Cubic ZrFePt4 from first principles

ZrFePt4 was derived from ZrFeCo4 (F-43m) by replacing Co by Pt.

How was it computed?
Structure relaxed by r2SCAN in the program VASP. Also run on that structure: LAK (VASP). Relaxed separately: PBEsol (VASP) and the machine-learned potential SevenNet-0.

Computing times, on virtual CPUs of a shared Intel Xeon server
Method | k-points | One run
r2SCAN (VASP) | 9×9×9 | not given
r2SCAN (GPAW) | 9×9×9 | 3 min on 8 CPUs
PBEsol (VASP) | 9×9×9 | not given
LAK (VASP) | 9×9×9 | not given
SevenNet-0 | n/a | under 1 s on 1 CPU
PBEsol+DMFT (w2dynamics) | 14×14×14 | not given
One run is the wall time to compute the 6-atom cell from scratch, at fixed geometry with those k-points, plus any analysis of its bands, orbitals and charges, which differs between methods. DMFT's k-points and times are for primitive cells, which can have fewer atoms, and one run covers its bands and all the iterations of its loop.

A machine-learned potential finds that this structure, once disturbed, distorts and gains at least 95 meV per atom. The density of states is a broadened average over interpolated bands, and can be 20% or more from the value at the Fermi level itself. Bulk ZrFePt4 was computed with parallel spins. At its relaxed geometry under PBEsol, the lower of two antiparallel starts ends about 90 meV per magnetic atom higher, and no other order was tried.

Where are the atoms?
The crystal is cubic (F-43m). Its primitive cell in POSCAR format:
ZrFePt4
1.0
0 3.6914 3.6914
3.6914 0 3.6914
3.6914 3.6914 0
Fe Pt Zr
1 4 1
Direct
0.75 0.75 0.75
0.3754 0.8737 0.3754
0.3754 0.3754 0.8737
0.3754 0.3754 0.3754
0.8737 0.3754 0.3754
0 0 0

What is known of its stability?
At 0 K, SevenNet-0 finds it unstable, with imaginary vibration at the zone centre (down to 107i cm⁻¹).

What does the calculation predict?
Method | Formation energy (eV/atom) | Spin moment per atom (μB) | Volume per atom (Å³) | Density of states at E_F (states/eV per atom)
r2SCAN | −0.466 | 0.51 | 16.77 | 1.03
PBEsol | −0.386 | 0.48 | 16.36 | 1.04
SevenNet-0 | −0.435 | n/a | 16.95 | n/a
LAK | n/a | 0.51 | n/a | 0.93

It has no band gap in r2SCAN, and the states at the Fermi level are mainly Fe d and Pt d. Dynamical mean-field theory (PBEsol+DMFT in w2dynamics; U = 6.6 eV and J = 0.82 eV on Fe d) describes the paramagnet at 600 K. Such results depend on U and J. The paramagnet is a metal whose carriers scatter off the localised d electrons of Fe, so no mass enhancement is given. It has unscreened d moments of up to 2.9 μB.